Computed properties of CuRuRhNiAl4 (Pmm2)

CuRuRhNiAl4 was derived from Ru2RhNiAl4 (Pmm2; itself made from RuAl by substitution) by making a 1 + 1 superlattice of Ru and Cu (010) planes (on the ordered crystal's own axes).

Method
The geometry is from r2SCAN (VASP, 500 eV cutoff) under symmetry constraints. Values from the machine-learned potential PET-OMat-S follow a separate relaxation.

Computing times, on virtual CPUs of a shared Intel Xeon server
Method | k-points | One run
r2SCAN (VASP) | 13×10×5 | not given
r2SCAN (GPAW) | 13×10×5 | 3.6 min on 8 CPUs
SCAN (GPAW) | 13×10×5 | 5.1 min on 6 CPUs
PET-OMat-S | n/a | under 1 s on 1 CPU
One run is the wall time to compute the 8-atom cell from scratch, at fixed geometry with those k-points, plus any analysis of its bands, orbitals and charges, which differs between methods.

The properties listed below are for a state with no moment on Ni. The density of states is a broadened average over interpolated bands, and can be 20% or more from the value at the Fermi level itself.

Properties
Method | Formation energy (eV/atom) | Volume per atom (Å³) | Density of states within 0.4 eV of E_F (states/eV per atom)
r2SCAN | −0.728 | 12.82 | 0.41
PET-OMat-S | −0.669 | 13.11 | n/a

It has no band gap in r2SCAN, and the states at the Fermi level are mainly Rh d, Ru d and Ni d.

Stability
At 0 K, PET-OMat-S finds almost no stiffness against one strain.

Structure
The crystal is orthorhombic (Pmm2). Its primitive cell in fractional coordinates:
a, b, c = 2.99, 4.14, 8.285 Å; α, β, γ = 90°, 90°, 90°
Al 0 0 0.0017
Al 0 0.5 0.7432
Al 0 0 0.4971
Al 0 0.5 0.2576
Ni 0.5 0.5 0.5012
Cu 0.5 0.5 0.0014
Ru 0.5 0 0.2495
Rh 0.5 0 0.7484